Relaxed structures from a DFT study of interstitial Na in Si2CN4 (Aea2)

They can include metastable forms and reference structures, such as a clean host or a free molecule. Learned potentials proposed many of the starting structures, and made any amorphous part.

A periodic cell (C12N48NaSi24, charge +1), relaxed in r2SCAN:
85
Lattice="10.9346 0 0 5.4673 -6.963 -7.2743 5.4673 6.963 -7.2743" pbc="T T T"
C 10.903 -0.014 -14.334
C 16.367 0.027 -14.317
N 13.761 -1.212 -11.901
N 19.316 -1.164 -11.867
C 19.153 0.03 -11.899
N 18.993 1.224 -11.875
C 13.664 -0.007 -11.808
N 13.544 1.191 -11.778
Si 7.67 -4.131 -9.728
Si 13.145 -4.148 -9.687
Si 10.405 -2.817 -9.702
Si 15.874 -2.821 -9.697
Si 11.46 2.813 -9.697
Si 16.931 2.805 -9.714
Si 8.726 4.119 -9.71
Si 14.195 4.15 -9.696
C 16.426 -0.012 -9.468
N 10.757 -1.192 -9.418
N 16.284 -1.208 -9.447
C 10.911 0.004 -9.44
N 11.064 1.2 -9.404
N 16.567 1.185 -9.432
N 11.623 -3.788 -8.954
N 17.088 -3.817 -8.961
N 8.891 -3.202 -8.952
N 14.353 -3.151 -8.952
N 12.977 3.174 -8.957
N 10.247 3.808 -8.959
N 15.717 3.777 -8.962
N 7.514 3.149 -8.949
Si 5.984 -4.145 -7.28
Si 11.484 -4.119 -7.277
Si 8.719 -2.854 -7.275
Si 14.212 -2.781 -7.276
Si 7.673 2.762 -7.276
Si 13.139 2.849 -7.278
Si 15.881 4.11 -7.287
Si 10.386 4.156 -7.285
N 5.565 -5.781 -7.013
N 11.187 -5.771 -6.998
N 8.274 -1.246 -7.004
N 13.867 -1.152 -7.01
C 8.187 -0.045 -7.031
C 13.676 0.038 -7.025
N 8.099 1.159 -6.995
N 13.485 1.228 -6.976
N 5.449 5.734 -7.043
N 10.528 5.833 -7.023
Na 7.951 6.159 -7.032
N 7.518 -3.866 -6.528
N 12.988 -3.744 -6.531
N 10.243 -3.182 -6.533
N 15.729 -3.16 -6.529
N 6.154 3.13 -6.53
N 11.624 3.242 -6.531
N 8.855 3.804 -6.531
N 14.361 3.827 -6.536
Si 13.14 -4.12 -4.861
Si 10.406 -2.806 -4.859
Si 11.465 2.84 -4.865
Si 14.204 4.173 -4.857
Si 7.679 -4.141 -4.831
Si 4.946 -2.821 -4.847
Si 5.984 2.799 -4.843
Si 8.718 4.105 -4.828
C 10.936 0.017 -4.652
N 5.34 -1.209 -4.556
N 10.785 -1.18 -4.61
C 5.47 -0.011 -4.59
N 5.597 1.187 -4.551
N 11.091 1.213 -4.634
N 6.152 -3.814 -4.107
N 11.621 -3.782 -4.11
N 3.421 -3.154 -4.107
N 8.887 -3.15 -4.103
N 7.505 3.146 -4.094
N 12.974 3.208 -4.116
N 4.784 3.803 -4.109
N 10.241 3.793 -4.104
C 2.718 -0.016 -2.287
N 2.581 1.177 -2.287
C 8.225 0.005 -2.165
N 2.831 -1.216 -2.118
N 8.377 -1.19 -2.118
N 8.079 1.201 -2.138

A periodic cell (C12N48NaSi24, charge -1), relaxed in r2SCAN:
85
Lattice="10.9346 0 0 5.4673 -6.963 -7.2743 5.4673 6.963 -7.2743" pbc="T T T"
C 10.922 -0.003 -14.309
Na 16.301 0.044 -12.21
C 13.597 -0.014 -11.855
C 19.151 0.002 -11.86
N 13.846 -1.195 -11.809
N 19.325 -1.19 -11.849
N 13.466 1.185 -11.834
N 18.895 1.181 -11.802
Si 7.667 -4.161 -9.71
Si 13.13 -4.153 -9.702
Si 15.862 -2.853 -9.7
Si 10.412 -2.847 -9.698
Si 11.436 2.83 -9.686
Si 16.921 2.835 -9.698
Si 8.719 4.139 -9.698
Si 14.179 4.154 -9.7
N 10.753 -1.202 -9.457
N 16.272 -1.21 -9.472
C 10.916 -0.006 -9.476
C 16.387 -0.009 -9.464
N 16.494 1.194 -9.492
N 11.077 1.189 -9.44
N 11.624 -3.802 -8.961
N 8.882 -3.189 -8.96
N 14.346 -3.159 -8.955
N 7.504 3.144 -8.952
N 12.972 3.164 -8.961
N 10.225 3.797 -8.958
N 17.085 -3.802 -8.949
N 15.702 3.791 -8.95
Si 11.433 -4.281 -7.281
Si 5.984 -4.147 -7.272
Si 8.74 -2.847 -7.279
Si 14.172 -2.83 -7.274
Si 7.678 2.812 -7.27
Si 13.11 2.826 -7.28
Si 15.862 4.138 -7.273
Si 10.424 4.275 -7.275
N 5.597 -5.769 -6.995
N 8.328 -1.221 -7.025
N 13.838 -1.191 -7.006
C 8.176 -0.024 -7.045
C 13.672 0.003 -7.041
N 8.011 1.17 -7.011
N 13.517 1.199 -7.021
N 5.314 5.763 -7.005
N 11.08 -5.838 -6.914
N 10.759 5.835 -6.897
N 7.503 -3.805 -6.526
N 12.968 -3.796 -6.53
N 10.253 -3.176 -6.544
N 15.704 -3.17 -6.53
N 6.143 3.161 -6.535
N 11.601 3.164 -6.541
N 8.884 3.785 -6.535
N 14.344 3.787 -6.528
Si 13.113 -4.142 -4.866
Si 10.392 -2.824 -4.878
Si 5.998 2.807 -4.853
Si 11.453 2.819 -4.874
Si 8.726 4.132 -4.871
Si 14.198 4.135 -4.852
Si 7.653 -4.14 -4.847
Si 4.918 -2.827 -4.847
N 5.274 -1.201 -4.592
N 10.738 -1.193 -4.598
C 5.454 -0.01 -4.608
C 10.919 -0.001 -4.624
N 5.627 1.182 -4.599
N 11.098 1.191 -4.586
N 6.139 -3.794 -4.099
N 11.605 -3.777 -4.095
N 3.406 -3.192 -4.105
N 8.882 -3.187 -4.103
N 7.509 3.171 -4.11
N 12.97 3.178 -4.112
N 4.777 3.777 -4.11
N 10.234 3.773 -4.099
N 2.766 -1.223 -2.201
N 8.361 -1.189 -2.172
C 2.689 -0.02 -2.205
C 8.186 0.006 -2.186
N 2.533 1.176 -2.185
N 8.157 1.213 -2.215
C 5.511 -0.015 -0.359

A periodic cell (C12N48NaSi24, atomic moments summing to 0.5 μB), relaxed in r2SCAN:
85
Lattice="10.9346 0 0 5.4673 -6.963 -7.2743 5.4673 6.963 -7.2743" pbc="T T T"
C 10.926 -0.005 -14.31
Na 16.354 0.028 -12.118
N 19.315 -1.196 -11.86
C 13.628 -0.008 -11.877
C 19.139 -0.005 -11.879
N 13.487 1.189 -11.857
N 13.875 -1.189 -11.829
N 18.869 1.172 -11.829
Si 7.667 -4.158 -9.711
Si 13.132 -4.147 -9.704
Si 10.403 -2.835 -9.706
Si 15.862 -2.845 -9.703
Si 11.444 2.82 -9.702
Si 16.917 2.836 -9.704
Si 8.715 4.132 -9.701
Si 14.177 4.145 -9.707
N 10.771 -1.203 -9.453
N 16.277 -1.207 -9.467
C 10.92 -0.007 -9.473
N 16.495 1.197 -9.485
C 16.389 -0.005 -9.444
N 11.068 1.191 -9.44
N 11.614 -3.81 -8.965
N 17.081 -3.806 -8.959
N 8.879 -3.181 -8.965
N 14.344 -3.157 -8.957
N 7.501 3.143 -8.957
N 12.969 3.162 -8.962
N 10.236 3.801 -8.963
N 15.699 3.795 -8.958
Si 5.987 -4.151 -7.279
Si 11.437 -4.226 -7.286
Si 8.727 -2.832 -7.288
Si 14.175 -2.828 -7.274
Si 7.672 2.812 -7.275
Si 13.117 2.816 -7.283
Si 15.861 4.14 -7.278
Si 10.407 4.22 -7.283
N 5.599 -5.771 -6.996
N 8.334 -1.209 -7.021
N 13.814 -1.2 -7.005
C 8.186 -0.013 -7.046
C 13.656 -0.005 -7.041
N 8.029 1.182 -7.013
N 13.504 1.191 -7.019
N 5.317 5.761 -7.006
N 11.069 -5.806 -6.9
N 10.758 5.804 -6.89
N 7.505 -3.802 -6.534
N 12.966 -3.807 -6.538
N 10.243 -3.177 -6.549
N 15.705 -3.174 -6.539
N 6.143 3.161 -6.539
N 11.602 3.172 -6.547
N 8.88 3.792 -6.537
N 14.343 3.786 -6.535
Si 7.651 -4.136 -4.855
Si 13.114 -4.14 -4.866
Si 4.919 -2.827 -4.858
Si 10.389 -2.818 -4.879
Si 5.992 2.806 -4.86
Si 11.455 2.812 -4.877
Si 8.727 4.128 -4.865
Si 14.197 4.126 -4.858
N 5.276 -1.202 -4.585
N 10.748 -1.194 -4.594
C 5.456 -0.011 -4.613
C 10.919 -0.001 -4.621
N 5.635 1.181 -4.588
N 11.088 1.192 -4.584
N 6.136 -3.798 -4.11
N 11.597 -3.789 -4.109
N 3.407 -3.199 -4.106
N 8.879 -3.18 -4.111
N 7.504 3.179 -4.109
N 12.965 3.177 -4.112
N 4.776 3.778 -4.113
N 10.248 3.789 -4.11
N 2.806 -1.219 -2.191
N 8.338 -1.196 -2.166
C 2.697 -0.019 -2.212
C 8.21 0.003 -2.205
N 2.562 1.179 -2.183
N 8.109 1.204 -2.196
C 5.461 -0.006 -0.167

A periodic cell (C12N48NaSi24, charge +1), relaxed in r2SCAN:
85
Lattice="10.9346 0 0 5.4673 -6.963 -7.2743 5.4673 6.963 -7.2743" pbc="T T T"
C 16.387 -0.005 -14.419
C 10.926 -0.003 -14.305
N 13.913 -1.163 -11.859
N 19.251 -1.224 -11.864
C 13.659 0.02 -11.913
Na 16.382 -0.046 -11.89
C 19.116 -0.027 -11.904
N 13.537 1.218 -11.898
N 18.846 1.152 -11.88
Si 7.662 -4.167 -9.713
Si 13.124 -4.143 -9.717
Si 10.389 -2.826 -9.716
Si 15.861 -2.843 -9.698
Si 11.457 2.805 -9.719
Si 16.913 2.839 -9.695
Si 8.722 4.129 -9.716
Si 14.18 4.156 -9.707
N 10.77 -1.206 -9.454
C 10.928 -0.012 -9.483
N 11.087 1.183 -9.457
N 16.254 -1.2 -9.447
C 16.387 -0.001 -9.382
N 16.519 1.197 -9.433
N 11.606 -3.8 -8.97
N 17.076 -3.81 -8.967
N 8.87 -3.178 -8.972
N 14.339 -3.169 -8.967
N 7.501 3.166 -8.966
N 12.973 3.164 -8.97
N 10.239 3.776 -8.971
N 15.701 3.807 -8.96
Si 5.98 -4.15 -7.286
Si 11.443 -4.13 -7.299
Si 8.716 -2.814 -7.297
Si 14.182 -2.825 -7.285
Si 7.662 2.816 -7.286
Si 13.128 2.804 -7.293
Si 10.396 4.116 -7.302
Si 15.861 4.146 -7.278
C 8.208 0.005 -7.05
N 10.803 5.759 -7.05
N 5.614 -5.771 -6.994
N 11.041 -5.771 -7.017
N 8.351 -1.191 -7.023
N 13.787 -1.21 -7.013
C 13.636 -0.015 -7.042
N 8.061 1.201 -7.019
N 13.488 1.181 -7.013
N 5.303 5.765 -6.995
N 7.497 -3.781 -6.547
N 12.963 -3.811 -6.548
N 10.232 -3.172 -6.54
N 15.7 -3.172 -6.544
N 6.144 3.162 -6.54
N 11.611 3.165 -6.536
N 8.876 3.806 -6.544
N 14.341 3.78 -6.541
Si 7.659 -4.109 -4.872
Si 13.118 -4.148 -4.871
Si 4.92 -2.828 -4.866
Si 10.394 -2.814 -4.864
Si 5.985 2.805 -4.864
Si 11.446 2.801 -4.861
Si 8.722 4.141 -4.867
Si 14.188 4.104 -4.864
N 5.289 -1.208 -4.587
N 10.821 -1.206 -4.598
C 5.458 -0.014 -4.617
C 10.917 -0.004 -4.616
N 5.626 1.18 -4.585
N 11.012 1.198 -4.57
N 6.143 -3.8 -4.121
N 11.59 -3.83 -4.116
N 3.403 -3.202 -4.116
N 8.875 -3.152 -4.114
N 12.967 3.141 -4.119
N 7.504 3.185 -4.12
N 4.77 3.784 -4.118
N 10.255 3.83 -4.121
N 2.886 -1.212 -2.178
N 8.325 -1.19 -2.163
C 2.727 -0.017 -2.202
C 8.182 0.006 -2.198
N 2.571 1.177 -2.158
N 8.033 1.202 -2.165

A periodic cell (C12N48NaSi24, atomic moments summing to 0.5 μB), relaxed in r2SCAN:
85
Lattice="10.9346 0 0 5.4673 -6.963 -7.2743 5.4673 6.963 -7.2743" pbc="T T T"
C 11.251 -0.016 -14.312
C 16.451 -0.036 -14.318
N 13.858 -1.204 -11.87
C 13.657 -0.016 -11.921
N 13.47 1.174 -11.894
N 19.047 1.18 -11.887
N 19.207 -1.228 -11.766
C 19.122 -0.027 -11.811
Si 7.688 -4.142 -9.685
Si 13.153 -4.131 -9.718
Si 10.425 -2.804 -9.7
Si 15.895 -2.807 -9.708
Si 11.486 2.832 -9.717
Si 16.934 2.843 -9.687
Si 14.212 4.133 -9.738
Si 8.746 4.155 -9.704
N 16.221 -1.165 -9.463
C 10.978 0.006 -9.47
C 16.375 0.03 -9.466
N 11.114 1.204 -9.459
N 10.842 -1.191 -9.42
N 16.524 1.227 -9.414
N 11.638 -3.796 -8.959
N 17.115 -3.754 -8.954
N 8.91 -3.153 -8.957
N 14.374 -3.173 -8.961
N 7.53 3.179 -8.96
N 12.997 3.193 -8.955
N 10.262 3.785 -8.958
N 15.723 3.846 -8.966
Si 6.011 -4.167 -7.276
Si 11.509 -4.163 -7.287
Si 8.765 -2.807 -7.278
Si 14.229 -2.801 -7.283
Si 7.65 2.836 -7.279
Si 13.166 2.82 -7.28
Si 10.417 4.108 -7.278
Si 15.862 4.277 -7.279
Na 14.168 -6.327 -7.053
C 13.655 -0.008 -7.054
N 13.55 1.191 -7.053
N 15.919 5.932 -7.066
N 11.264 -5.823 -7.028
N 5.49 -5.722 -7.024
N 8.474 -1.164 -6.992
N 13.747 -1.211 -6.996
C 8.202 0.011 -7.032
N 7.93 1.186 -7.011
N 10.761 5.746 -6.998
N 7.539 -3.763 -6.543
N 13.047 -3.843 -6.536
N 10.284 -3.222 -6.541
N 15.753 -3.109 -6.544
N 11.641 3.151 -6.528
N 6.161 3.285 -6.535
N 8.91 3.751 -6.532
N 14.359 3.794 -6.517
Si 7.678 -4.155 -4.882
Si 10.429 -2.856 -4.866
Si 4.964 -2.78 -4.864
Si 6.004 2.865 -4.877
Si 8.756 4.138 -4.864
Si 13.17 -4.142 -4.834
Si 11.482 2.786 -4.849
Si 14.2 4.124 -4.841
N 5.599 1.238 -4.654
N 5.304 -1.153 -4.554
N 10.803 -1.23 -4.606
C 5.453 0.042 -4.636
C 10.945 -0.034 -4.629
N 11.08 1.165 -4.594
N 6.18 -3.754 -4.113
N 11.647 -3.81 -4.104
N 3.45 -3.168 -4.107
N 8.924 -3.233 -4.121
N 13.003 3.125 -4.101
N 7.531 3.173 -4.116
N 4.796 3.822 -4.103
N 10.27 3.775 -4.11
N 8.266 -1.195 -2.371
C 8.167 0 -2.326
N 2.906 -1.186 -2.166
C 2.751 0.009 -2.156
N 2.612 1.206 -2.099
N 8.072 1.197 -2.134

A periodic cell (C12N48NaSi24, charge -1), relaxed in r2SCAN:
85
Lattice="10.9346 0 0 5.4673 -6.963 -7.2743 5.4673 6.963 -7.2743" pbc="T T T"
C 16.444 -0.037 -14.368
C 10.918 -0.011 -14.302
Na 13.892 0.283 -13.81
N 19.284 -1.242 -11.853
N 13.612 -1.074 -11.798
C 19.108 -0.051 -11.843
N 18.915 1.141 -11.79
N 13.339 1.198 -11.735
N 15.679 -3.06 -11.337
C 13.007 0 -11.295
C 11.784 -0.095 -10.207
N 11.39 -1.308 -9.916
Si 13.12 -4.166 -9.679
Si 7.726 -4.079 -9.651
Si 10.539 -2.69 -9.741
N 11.271 1.016 -9.718
Si 11.468 2.653 -9.737
Si 8.751 4.109 -9.675
Si 14.145 4.107 -9.655
Si 15.854 -2.794 -9.647
Si 16.911 2.839 -9.649
C 16.384 0.017 -9.359
N 16.595 1.205 -9.354
N 16.183 -1.17 -9.287
N 11.604 -3.829 -8.918
N 17.112 -3.764 -8.919
N 14.352 -3.223 -8.914
N 8.934 -3.038 -8.943
N 12.949 3.131 -8.899
N 7.475 3.255 -8.902
N 10.217 3.624 -8.911
N 15.677 3.788 -8.911
Si 11.428 -4.161 -7.256
Si 10.4 4.079 -7.262
Si 6.029 -4.14 -7.246
Si 14.165 -2.892 -7.245
Si 8.748 -2.75 -7.246
Si 13.089 2.749 -7.238
Si 7.674 2.902 -7.223
Si 15.812 4.125 -7.236
N 10.897 5.726 -7.164
N 5.836 -5.825 -7.021
N 10.944 -5.79 -6.964
N 13.749 -1.279 -6.964
C 13.591 -0.083 -6.999
C 8.244 0.077 -6.992
N 13.441 1.114 -6.959
N 8.1 1.275 -6.996
N 16.061 5.793 -6.988
N 8.38 -1.123 -6.919
N 12.958 -3.882 -6.494
N 7.546 -3.781 -6.501
N 15.688 -3.249 -6.501
N 10.254 -3.149 -6.488
N 11.582 3.124 -6.461
N 6.143 3.22 -6.494
N 14.315 3.718 -6.493
N 8.861 3.924 -6.478
Si 7.633 -4.162 -4.772
Si 13.106 -4.194 -4.805
Si 4.891 -2.816 -4.836
Si 10.387 -2.815 -4.801
Si 5.999 2.813 -4.824
Si 11.387 2.845 -4.772
Si 14.177 4.079 -4.817
Si 8.625 4.327 -4.756
N 5.059 -1.148 -4.698
C 5.4 0.005 -4.683
N 5.723 1.161 -4.623
N 10.781 -1.181 -4.535
C 10.868 0.024 -4.525
N 10.955 1.229 -4.446
N 11.598 -3.801 -4.059
N 6.146 -3.639 -4.065
N 3.385 -3.207 -4.077
N 8.879 -3.174 -4.059
N 7.514 3.139 -4.079
N 12.939 3.149 -4.055
N 4.729 3.687 -4.081
N 3.044 -1.158 -2.154
C 2.852 0.038 -2.166
C 8.154 -0.032 -2.152
N 8.294 -1.229 -2.123
N 8.012 1.164 -2.109
N 2.676 1.236 -2.05

A periodic cell (C12N48NaSi24, charge -1), relaxed in r2SCAN:
85
Lattice="10.9346 0 0 5.4673 -6.963 -7.2743 5.4673 6.963 -7.2743" pbc="T T T"
C 10.936 -0.044 -14.32
C 16.293 0.057 -14.321
N 13.696 -1.192 -11.961
N 19.339 -1.212 -11.883
C 13.647 0.013 -11.924
C 19.136 -0.022 -11.933
N 18.957 1.17 -11.944
N 13.573 1.216 -11.842
N 15.719 -3.031 -11.336
Si 7.64 -4.157 -9.701
Si 13.182 -4.107 -9.668
Si 10.387 -2.877 -9.725
Si 16.932 2.704 -9.667
Si 11.447 2.804 -9.697
Si 14.184 4.135 -9.687
Si 8.728 4.158 -9.725
Si 15.964 -2.627 -9.604
N 10.78 -1.22 -9.543
C 10.937 -0.028 -9.526
N 11.066 1.168 -9.36
N 16.759 1.114 -9.293
N 16.577 -1.204 -9.086
N 17.047 -3.891 -8.973
N 11.629 -3.78 -8.951
N 8.892 -3.226 -8.976
N 7.467 3.341 -8.963
N 15.675 3.714 -8.956
N 10.231 3.763 -8.953
N 14.362 -3.067 -8.945
N 12.95 3.169 -8.942
C 17.127 -0.044 -8.801
C 7.458 -0.027 -7.737
N 8.071 -1.138 -7.378
Si 5.994 -4.191 -7.288
Si 11.392 -4.078 -7.271
Si 14.196 -2.813 -7.26
Si 8.597 -2.686 -7.344
N 7.911 1.137 -7.286
Si 7.624 2.768 -7.341
Si 13.09 2.816 -7.264
Si 15.853 4.091 -7.291
Si 10.354 4.164 -7.281
N 16.147 5.743 -7.083
N 10.675 5.82 -7.052
N 10.97 -5.706 -6.992
C 13.624 -0.01 -6.984
Na 10.033 0.342 -6.98
N 13.287 1.152 -7.001
N 5.722 -5.831 -6.947
N 13.901 -1.178 -6.887
N 10.188 -3.029 -6.553
N 7.495 -3.774 -6.529
N 12.925 -3.753 -6.53
N 15.684 -3.264 -6.524
N 6.145 3.184 -6.512
N 11.586 3.223 -6.512
N 8.876 3.72 -6.512
N 14.339 3.732 -6.526
Si 13.097 -4.156 -4.86
Si 7.672 -4.138 -4.865
Si 4.929 -2.877 -4.867
Si 6.018 2.779 -4.858
Si 14.195 4.109 -4.856
Si 10.379 -2.805 -4.838
Si 11.415 2.912 -4.816
Si 8.714 4.153 -4.844
C 5.517 -0.059 -4.652
N 5.357 -1.255 -4.64
N 5.675 1.137 -4.6
N 10.953 1.257 -4.635
N 10.794 -1.157 -4.516
C 10.895 0.049 -4.542
N 6.138 -3.849 -4.101
N 11.574 -3.833 -4.111
N 3.406 -3.203 -4.117
N 8.851 -3.125 -4.103
N 7.523 3.155 -4.08
N 12.957 3.171 -4.105
N 4.771 3.722 -4.115
N 3.114 -1.144 -2.27
C 2.814 0.018 -2.259
N 2.539 1.185 -2.199
N 8.362 -1.183 -2.131
C 8.237 0.02 -2.142
N 8.116 1.223 -2.095

A periodic cell (C24N96NaSi48, charge +1), relaxed in r2SCAN:
169
Lattice="0 -13.9259 0 0 0 -14.5487 10.9346 -6.963 -7.2743" pbc="T T T"
N 10.899 -8.197 -21.584
C 10.902 -6.983 -21.606
N 10.248 -17.109 -21.074
Si 7.667 -18.07 -19.404
Si 10.4 -16.757 -19.394
Si 8.732 -9.777 -19.399
C 8.204 -6.959 -19.161
N 10.786 -15.141 -19.12
C 10.93 -13.945 -19.146
N 8.371 -8.152 -19.134
N 8.044 -5.766 -19.131
N 8.885 -17.104 -18.652
N 7.515 -10.744 -18.654
N 10.249 -10.146 -18.654
Si 8.728 -16.741 -16.977
Si 7.676 -11.107 -16.979
Si 4.933 -9.789 -16.975
Si 10.404 -9.783 -16.976
Si 5.997 -4.156 -16.979
N 8.349 -15.12 -16.702
C 8.203 -13.923 -16.737
N 8.052 -12.728 -16.708
N 5.283 -8.163 -16.692
N 10.787 -8.162 -16.71
C 5.449 -6.969 -16.726
N 5.609 -5.774 -16.696
N 7.506 -17.708 -16.23
N 10.244 -17.098 -16.229
N 6.158 -10.751 -16.229
N 3.418 -10.175 -16.224
N 8.887 -10.133 -16.229
N 4.771 -3.183 -16.227
Si 7.666 -18.06 -14.554
Si 4.915 -16.757 -14.554
Si 10.401 -16.736 -14.553
Si 0.516 -11.11 -14.552
Si 6.022 -11.099 -14.554
Si 8.737 -9.765 -14.553
Si 2.188 -4.209 -14.551
Si 3.262 -9.831 -14.548
N 5.065 -15.078 -14.3
N 10.776 -15.116 -14.281
Na 2.477 -14.729 -14.315
C 5.433 -13.92 -14.325
C 10.929 -13.92 -14.307
N 0.116 -12.752 -14.292
N 5.714 -12.754 -14.289
N 2.86 -8.214 -14.267
N 8.356 -8.143 -14.283
C 2.723 -7.017 -14.3
C 8.188 -6.95 -14.307
N 2.585 -5.818 -14.271
N 8.016 -5.757 -14.27
N 6.152 -17.667 -13.797
N 8.885 -17.099 -13.805
N 2.049 -10.826 -13.8
N 7.521 -10.733 -13.799
N 4.774 -10.181 -13.798
N 10.249 -10.125 -13.802
N 0.681 -3.828 -13.798
N 3.381 -3.183 -13.805
Si 8.727 -16.74 -12.128
Si 2.201 -11.111 -12.104
Si 7.676 -11.103 -12.124
Si 4.937 -9.788 -12.128
Si 10.406 -9.774 -12.126
Si 0.519 -4.172 -12.115
Si 6 -4.141 -12.125
Si 3.254 -2.87 -12.103
N 2.83 -15.149 -11.911
N 8.354 -15.118 -11.855
C 8.206 -13.921 -11.885
N 8.053 -12.726 -11.857
N 5.302 -8.157 -11.895
C 5.46 -6.962 -11.92
N 5.613 -5.766 -11.893
C 2.722 -13.945 -11.823
N 2.592 -12.749 -11.805
N 10.793 -8.155 -11.844
N 0.143 -5.787 -11.838
N 7.51 -17.712 -11.376
N 10.242 -17.103 -11.381
N 0.682 -10.773 -11.376
N 6.159 -10.743 -11.377
N 3.417 -10.139 -11.377
N 8.892 -10.136 -11.374
N 2.04 -3.822 -11.367
N 4.772 -3.181 -11.373
Si 7.669 -18.075 -9.701
Si 10.399 -16.757 -9.705
Si 4.933 -16.748 -9.691
Si 0.525 -11.112 -9.69
Si 6 -11.109 -9.701
Si 3.266 -9.785 -9.695
Si 8.733 -9.783 -9.7
Si 2.196 -4.16 -9.683
C 5.467 -13.928 -9.467
C 8.212 -6.965 -9.455
C -0.001 -0.003 -9.457
N 5.301 -15.122 -9.445
N 10.8 -15.144 -9.422
N 0.152 -12.734 -9.424
N 5.626 -12.734 -9.436
N 2.89 -8.165 -9.427
N 8.382 -8.158 -9.41
C 2.734 -6.97 -9.45
N 2.58 -5.776 -9.413
N 8.049 -5.771 -9.433
N 6.153 -17.717 -8.954
N 8.888 -17.108 -8.95
N 2.046 -10.755 -8.955
N 7.514 -10.75 -8.953
N 10.249 -10.161 -8.953
N 4.782 -10.141 -8.953
N 0.679 -3.795 -8.951
N 3.413 -3.176 -8.954
Si 8.729 -16.738 -7.278
Si 2.2 -11.11 -7.276
Si 7.669 -11.106 -7.277
Si 4.938 -9.781 -7.277
Si 10.405 -9.824 -7.281
Si 0.523 -4.143 -7.273
Si 5.996 -4.148 -7.275
Si 3.262 -2.817 -7.275
N 2.886 -15.122 -7.005
N 8.37 -15.114 -7.005
C 2.73 -13.927 -7.035
C 8.214 -13.918 -7.034
N 2.574 -12.732 -7.003
N 8.062 -12.723 -7.001
N 5.313 -8.159 -7.009
C 5.468 -6.964 -7.038
N 0.146 -5.762 -6.997
N 5.624 -5.769 -7.004
N 7.512 -17.705 -6.53
N 6.155 -10.753 -6.527
N 0.681 -10.748 -6.534
N 3.419 -10.137 -6.534
N 8.89 -10.125 -6.531
N 2.045 -3.791 -6.534
N 4.779 -3.176 -6.527
Si 4.936 -16.747 -4.852
Si 0.525 -11.103 -4.86
Si 5.999 -11.111 -4.852
Si 3.269 -9.776 -4.861
Si 2.195 -4.153 -4.862
N 5.298 -15.123 -4.57
C 0.009 -13.923 -4.61
C 5.463 -13.929 -4.609
N 0.165 -12.728 -4.579
N 5.623 -12.735 -4.579
N 2.895 -8.157 -4.582
C 2.736 -6.963 -4.615
N 2.579 -5.769 -4.583
N 6.151 -17.72 -4.104
N 2.042 -10.737 -4.112
N 4.778 -10.145 -4.102
N 0.683 -3.794 -4.105
N 3.411 -3.18 -4.111
Si 2.195 -11.103 -2.45
Si 0.526 -4.169 -2.437
Si 3.257 -2.86 -2.441
C 2.72 -13.951 -2.279
N 2.58 -12.758 -2.252
C 0.011 -6.985 -2.185
N 0.161 -5.79 -2.157
N 2.839 -15.152 -2.13
N 0.684 -10.778 -1.68
N 2.044 -3.818 -1.673
